Mo3Ru4NiB2 (P4/mbm)

The starting structure is that of Ta3Ru5B2 (P4/mbm), with the Ru on one of its sites replaced by Ni, and Ta replaced by Mo.

Method
VASP relaxed the atoms and the lattice in PBE, with PBE PAW potentials (B, Ni_pv, Mo_pv, Ru_pv), a 520 eV cutoff, Gaussian smearing of 0.1 eV and 3×3×9 k-points along the computed cell's own vectors. The spins are collinear and spin–orbit coupling is left out, so no moment has an orbital part. An atom's moment is the part within a sphere round it, so the atoms' moments needn't add up to the cell's.

Computing times, on virtual CPUs of a shared Intel Xeon server
Method | k-points | Work | Runs | Total CPU time
PBE (VASP) | 3×3×9 | 1 cell of 20 atoms, relaxed | 3 | 1.7 h
A total includes any relaxation, mostly from another method's geometry, and further runs for band edges, spin states, other properties or references, whose cells and meshes can differ.

A machine-learned potential finds that the relaxed structure, once disturbed, distorts and gains about 58 meV per atom or more. The PBE formation energy is against the pure elements, each relaxed by the same method, and has no fitted corrections. In a test on known compounds, such values lay typically 0.05 eV per atom from measured enthalpies, and over 0.18 in one case of ten. It doesn't show whether the crystal is stable against other compounds.

Results
Net spin moment of the 20-atom cell: PBE gives 0.00 μB
Formation energy: PBE gives −0.097 eV/atom
Volume: PBE gives 12.54 Å³ per atom

In PBE the state given has no atom with a moment of 0.1 μB or more, and no gap or one of under 0.1 eV. Its spins started with sizes of 1.5 μB on Ni. The crystal was first relaxed from a start with parallel spins, and one other pattern of signs was then tried at that geometry. That ended with much the same moments as the first. An order that wasn't tried may lie lower. The relaxation kept the symmetry of the atoms and their starting spins. Any distortions of under 0.02 Å were then averaged out.

Structure
The crystal is tetragonal (P4/mbm). Its 20-atom cell in fractional coordinates:
a, b, c = 9.309, 9.309, 2.894 Å; α, β, γ = 90°, 90°, 90°
B 0.6097 0.8903 0
B 0.3903 0.1097 0
B 0.1097 0.6097 0
B 0.8903 0.3903 0
Ni 0.5 0 0.5
Ni 0 0.5 0.5
Mo 0.8245 0.6755 0
Mo 0.1755 0.3245 0
Mo 0.3245 0.8245 0
Mo 0.6755 0.1755 0
Mo 0.5 0.5 0
Mo 0 0 0
Ru 0.5657 0.7244 0.5
Ru 0.4343 0.2756 0.5
Ru 0.0657 0.7756 0.5
Ru 0.9343 0.2244 0.5
Ru 0.2756 0.5657 0.5
Ru 0.7244 0.4343 0.5
Ru 0.2244 0.0657 0.5
Ru 0.7756 0.9343 0.5

Spin moments in μB, in the same order of atoms:
PBE: 0.00 0.00 0.00 0.00 0.00 0.00 0.00 0.00 0.00 0.00 0.00 0.00 0.00 0.00 0.00 0.00 0.00 0.00 0.00 0.00